Trigonal Sc2Y2GaSb5 from first principles

This crystal was built from Sc2In2GaN5 (R-3m; itself made from ScN by substitution) by replacing In by Y, then replacing N by Sb.

Our DFT code relaxed the cell in r2SCAN, with our DFT code's soft PAW datasets, plane waves to 500 eV, Gaussian smearing of 0.1 eV. That geometry also served for the hybrid HSE06 (our DFT code). A copy was also relaxed with PBEsol (our DFT code) and the machine-learned potential PET-OMAD-S.

Computing times, on virtual CPUs of a shared AMD EPYC server
Method | k-points | One run
r2SCAN (our DFT code) | 9×9×9 | 2.2 min on 2 CPUs
r2SCAN (VASP) | 9×9×9 | not given
PBEsol (our DFT code) | 9×9×9 | 1.8 min on 1 CPU
HLE17 (VASP) | 9×9×9 | not given
r2SCAN+SOC (our DFT code) | 9×9×9 | 3.8 min on 6 CPUs
HISS (our DFT code) | 5×5×5 | 87 s on 6 CPUs
HSE06 (our DFT code) | 9×9×9 | 68 s on 16 CPUs
PET-OMAD-S | n/a | under 1 s on 1 CPU
One run is the wall time to compute the 10-atom cell from scratch, at fixed geometry with those k-points, plus any analysis of its bands, orbitals and charges, which differs between methods.

HSE06 tends to make a metal's bands too wide and its moments too large, so a GGA is often nearer to measurement. The density of states is a broadened average over interpolated bands, and can be 20% or more from the value at the Fermi level itself.

Formation energy (eV/atom): r2SCAN gives −0.903, PBEsol gives −0.775, PET-OMAD-S gives −0.785
Volume per atom (Å³): r2SCAN gives 27.12, PBEsol gives 26.07, PET-OMAD-S gives 26.06
Bulk modulus (GPa): PET-OMAD-S gives 63
Density of states at E_F (states/eV per atom): r2SCAN gives 0.45, HSE06 gives 0.38, PBEsol gives 0.51

It has no band gap in r2SCAN, and the states at the Fermi level are mainly Sb p and Sc d. It has none in HSE06 either.

At 0 K, PET-OMAD-S finds no imaginary vibration in a supercell of 40 atoms.

{"space_group": "R-3m (No. 166, hexagonal axes)", "abc_angstrom": [4.223, 4.223, 52.676], "angles": [90, 90, 120], "sites": [["Sb", "3b", 0, 0, 0.5], ["Sb", "6c", 0, 0, 0.0959], ["Sb", "6c", 0, 0, 0.3019], ["Sc", "6c", 0, 0, 0.3982], ["Ga", "3a", 0, 0, 0], ["Y", "6c", 0, 0, 0.2017]]}